Crystal record: CdNi2Al (P4/mmm)

This crystal was built from MgNi2Al (P4/mmm) by replacing Mg by Cd.

Method
Our DFT code relaxed the cell in r2SCAN, with our DFT code's soft PAW datasets, plane waves to 500 eV, Gaussian smearing of 0.1 eV. A copy was also relaxed with the hybrid HSE06 (our DFT code) and PBEsol (our DFT code).

Computing times, on virtual CPUs of a shared AMD EPYC server
Method | k-points | One run
r2SCAN (our DFT code) | 12×12×6 | 62 s on 1 CPU
r2SCAN (VASP) | 12×12×6 | not given
PBEsol (our DFT code) | 12×12×6 | 30 s on 1 CPU
TM (VASP) | 12×12×6 | not given
r2SCAN+rVV10 (our DFT code) | 12×12×6 | 23 s on 1 CPU
HSE06 (our DFT code) | 10×10×5 | 59 s on 2 CPUs
RPA@r2SCAN (VASP) | n/a | not given
One run is the wall time to compute the 4-atom cell from scratch, at fixed geometry with those k-points, plus any analysis of its bands, orbitals and charges, which differs between methods. The RPA's time for a cell covers about twenty starts of its program, on the primitive cell and several k-meshes, which count as one run.

The properties listed below are for a state with no moment on Ni. HSE06 tends to make a metal's bands too wide and its moments too large, so a GGA is often nearer to measurement. The density of states is a broadened average over interpolated bands, and can be 20% or more from the value at the Fermi level itself.

Structure
The crystal is tetragonal (P4/mmm). Its primitive cell in extended XYZ format, in Å:
4
Lattice="2.8487 0 0 0 2.8487 0 0 0 6.5083" pbc="T T T"
Cd 0 0 0
Al 0 0 3.254
Ni 1.424 1.424 1.867
Ni 1.424 1.424 4.641

Properties
Property | r2SCAN | HSE06 | PBEsol
Formation energy (eV/atom) | −0.329 | −0.383 | −0.351
Volume per atom (Å³) | 13.20 | 13.29 | 13.06
Bulk modulus (GPa) | n/a | n/a | 149
Density of states at E_F (states/eV per atom) | 0.53 | 0.40 | 0.54
Shear modulus (GPa) | n/a | n/a | 58
Debye temperature from elasticity (K) | n/a | n/a | 376

It has no band gap in r2SCAN, and the states at the Fermi level are mainly Ni d. It has none in HSE06 either. The machine-learned potential SevenNet-l3i5 disagrees on the shear modulus, giving 38 GPa.

Stability
At 0 K, PBEsol finds no imaginary vibration at the zone centre. The RPA's numerical error is about 5 meV per atom in a crystal with a clear gap and 15 in one without, or at times three times that, so it doesn't resolve smaller differences. Its formation energies count from magnetic elements whose own energies can be 0.1 to 0.2 eV per atom off. In RPA@r2SCAN (VASP), at the r2SCAN geometry, this crystal's formation energy from the elements is −0.337 eV/atom.